Computed properties of ScGaGe (Cmcm)

This crystal was modelled from ScAlGe (Cmcm) by replacing Al by Ga.

r2SCAN: meta-GGA DFT (our DFT code), gave the structure
PBEsol: plane-wave DFT (our DFT code), relaxed for itself
PET-MAD-S 1.6: machine-learned potential, relaxed for itself

Computing times, on virtual CPUs of a shared AMD EPYC server
Method | k-points | One run
r2SCAN (our DFT code) | 11×11×7 | 61 s on 1 CPU
r2SCAN (VASP) | 11×11×7 | not given
PBEsol (our DFT code) | 11×11×7 | 46 s on 1 CPU
MS1 (VASP) | 11×11×7 | not given
r2SCAN+rVV10 (our DFT code) | 11×11×7 | 33 s on 1 CPU
HSE06 (our DFT code) | 9×9×6 | 37 s on 6 CPUs
PET-MAD-S 1.6 | n/a | under 1 s on 1 CPU
One run is the wall time to compute the 6-atom cell from scratch, at fixed geometry with those k-points, plus any analysis of its bands, orbitals and charges, which differs between methods.

The density of states is a broadened average over interpolated bands, and can be 20% or more from the value at the Fermi level itself.

The crystal is orthorhombic, Cmcm (No. 63), with a = 3.932 Å, b = 10.018 Å, c = 5.511 Å. Its sites are Ga 4a (0, 0, 0); Sc 4c (0, 0.6720, 1/4); Ge 4c (0, 0.3725, 1/4).

Formation energy (eV/atom): r2SCAN gives −0.579, PBEsol gives −0.602, PET-MAD-S 1.6 gives −0.570
Volume per atom (Å³): r2SCAN gives 18.09, PBEsol gives 17.67, PET-MAD-S 1.6 gives 18.17
Bulk modulus (GPa): PBEsol gives 88, PET-MAD-S 1.6 gives 84
Density of states at E_F (states/eV per atom): r2SCAN gives 0.35, PBEsol gives 0.38
Shear modulus (GPa): PBEsol gives 41, PET-MAD-S 1.6 gives 43
Debye temperature from elasticity (K): PBEsol gives 336, PET-MAD-S 1.6 gives 347
Highest phonon at Γ (cm⁻¹): PBEsol gives 251, PET-MAD-S 1.6 gives 266

It has no band gap in r2SCAN, and the states at the Fermi level are mainly Sc d and Ge p. It has none in HSE06 either.

At 0 K, PBEsol finds no imaginary vibration at the zone centre.